Relaxed structures from a DFT study of GaAs (F-43m) with O on 6.25% of the As sites (1.4×10²¹ cm⁻³); periodic array of neutral dopants, at the undoped r2SCAN lattice

They can include metastable forms, forms that only their symmetry keeps from distorting, and reference structures, such as a clean host or a free molecule. Many lattices were held, and may come from another functional.

A doped cell (Ga16As15O), relaxed in r2SCAN on the undoped crystal's lattice:
{"group": "I-43m", "cell": {"a": 11.336}, "sites": [["As", "6b", 0, 0, 0.5], ["As", "24g", 0.0005, 0.2456, 0.2456], ["Ga", "8c", 0.1103, 0.1103, 0.8897], ["Ga", "24g", 0.1253, 0.3728, 0.6272], ["O", "2a", 0, 0, 0]]}
